Relaxed structures: IrPdSi2

The amount of Ga in IrPdSi2 was varied, by putting it in place of one Si atom (site 4 of 6) in cells of 24 and 12 atoms. In each cell the atoms and the lattice relaxed.

IrPdSi2 (Pmm2), relaxed in r2SCAN (VASP):
{"group": "Pmm2", "cell": {"a": 2.989, "b": 3.631, "c": 15.297}, "sites": [["Ir", "1a", 0, 0, 0.8961], ["Ir", "1d", 0.5, 0.5, 0.1075], ["Ir", "1d", 0.5, 0.5, 0.7705], ["Pd", "1a", 0, 0, 0.2263], ["Pd", "1a", 0, 0, 0.5561], ["Pd", "1d", 0.5, 0.5, 0.4431], ["Si", "1a", 0, 0, 0.0528], ["Si", "1a", 0, 0, 0.3863], ["Si", "1a", 0, 0, 0.7211], ["Si", "1d", 0.5, 0.5, 0.2786], ["Si", "1d", 0.5, 0.5, 0.6144], ["Si", "1d", 0.5, 0.5, 0.9473]]}

IrPdSi2 (Pmm2), relaxed in rSCAN (VASP):
{"group": "Pmm2", "cell": {"a": 2.987, "b": 3.63, "c": 15.31}, "sites": [["Ir", "1a", 0, 0, 0.8963], ["Ir", "1d", 0.5, 0.5, 0.1074], ["Ir", "1d", 0.5, 0.5, 0.7702], ["Pd", "1a", 0, 0, 0.2264], ["Pd", "1a", 0, 0, 0.5561], ["Pd", "1d", 0.5, 0.5, 0.4431], ["Si", "1a", 0, 0, 0.0527], ["Si", "1a", 0, 0, 0.3863], ["Si", "1a", 0, 0, 0.721], ["Si", "1d", 0.5, 0.5, 0.2786], ["Si", "1d", 0.5, 0.5, 0.6144], ["Si", "1d", 0.5, 0.5, 0.9474]]}

Ga substituting for Si (site 4 of 6) in IrPdSi2 (Pmm2), 8.33% Ga, relaxed in r2SCAN (VASP):
24
Lattice="-2.9769 3.6383 0 -2.9769 -3.6383 0 2.9769 0 15.3874" pbc="T T T"
Si -2.977 0 0.826
Si 0 0 0.826
Ir -1.488 -1.819 1.655
Ir -1.488 1.819 1.657
Pd -2.977 0 3.475
Pd 0 0 3.475
Si -1.488 -1.819 4.275
Si -1.488 1.819 4.286
Si -2.977 0 5.941
Si 0 0 5.941
Pd -1.488 -1.819 6.75
Pd -1.488 1.819 6.803
Pd -2.977 0 8.522
Pd 0 0 8.522
Ga -1.488 -1.819 9.449
Si -1.488 1.819 9.44
Si -2.977 0 11.095
Si 0 0 11.095
Ir -1.488 -1.819 11.93
Ir -1.488 1.819 11.867
Ir -2.977 0 13.813
Ir 0 0 13.813
Si -1.488 -1.819 14.598
Si -1.488 1.819 14.595

Ga substituting for Si (site 4 of 6) in IrPdSi2 (Pmm2), 8.33% Ga, relaxed in PBE (VASP):
24
Lattice="-2.9928 3.664 0 -2.9928 -3.664 0 2.9928 0 15.4926" pbc="T T T"
Si -2.993 0 0.829
Si 0 0 0.829
Ir -1.496 -1.832 1.662
Ir -1.496 1.832 1.665
Pd -2.993 0 3.492
Pd 0 0 3.492
Si -1.496 -1.832 4.298
Si -1.496 1.832 4.309
Si -2.993 0 5.981
Si 0 0 5.981
Pd -1.496 -1.832 6.794
Pd -1.496 1.832 6.847
Pd -2.993 0 8.58
Pd 0 0 8.58
Ga -1.496 -1.832 9.521
Si -1.496 1.832 9.508
Si -2.993 0 11.179
Si 0 0 11.179
Ir -1.496 -1.832 12.023
Ir -1.496 1.832 11.957
Ir -2.993 0 13.907
Ir 0 0 13.907
Si -1.496 -1.832 14.697
Si -1.496 1.832 14.693

Ga substituting for Si (site 4 of 6) in IrPdSi2 (Pmm2), 16.7% Ga, relaxed in r2SCAN (VASP):
12
Lattice="2.9658 0 0 0 3.6449 0 0 0 15.491" pbc="T T T"
Si 0 0 0.845
Ir 1.483 1.822 1.668
Pd 0 0 3.49
Si 1.483 1.822 4.303
Si 0 0 5.971
Pd 1.483 1.822 6.78
Pd 0 0 8.535
Ga 1.483 1.822 9.5
Si 0 0 11.178
Ir 1.483 1.822 12.024
Ir 0 0 13.932
Si 1.483 1.822 14.718

Ga substituting for Si (site 4 of 6) in IrPdSi2 (Pmm2), 16.7% Ga, relaxed in PBE (VASP):
12
Lattice="2.983 0 0 0 3.6701 0 0 0 15.6036" pbc="T T T"
Si 0 0 0.85
Ir 1.492 1.835 1.679
Pd 0 0 3.507
Si 1.492 1.835 4.328
Si 0 0 6.011
Pd 1.492 1.835 6.825
Pd 0 0 8.59
Ga 1.492 1.835 9.575
Si 0 0 11.271
Ir 1.492 1.835 12.124
Ir 0 0 14.035
Si 1.492 1.835 14.828

Ga substituting for Si (site 4 of 6) in IrPdSi2 (Pmm2), 16.7% Ga, relaxed in rSCAN (VASP):
12
Lattice="2.9651 0 0 0 3.6398 0 0 0 15.5085" pbc="T T T"
Si 0 0 0.845
Ir 1.483 1.82 1.668
Pd 0 0 3.495
Si 1.483 1.82 4.311
Si 0 0 5.978
Pd 1.483 1.82 6.791
Pd 0 0 8.545
Ga 1.483 1.82 9.51
Si 0 0 11.184
Ir 1.483 1.82 12.032
Ir 0 0 13.952
Si 1.483 1.82 14.739
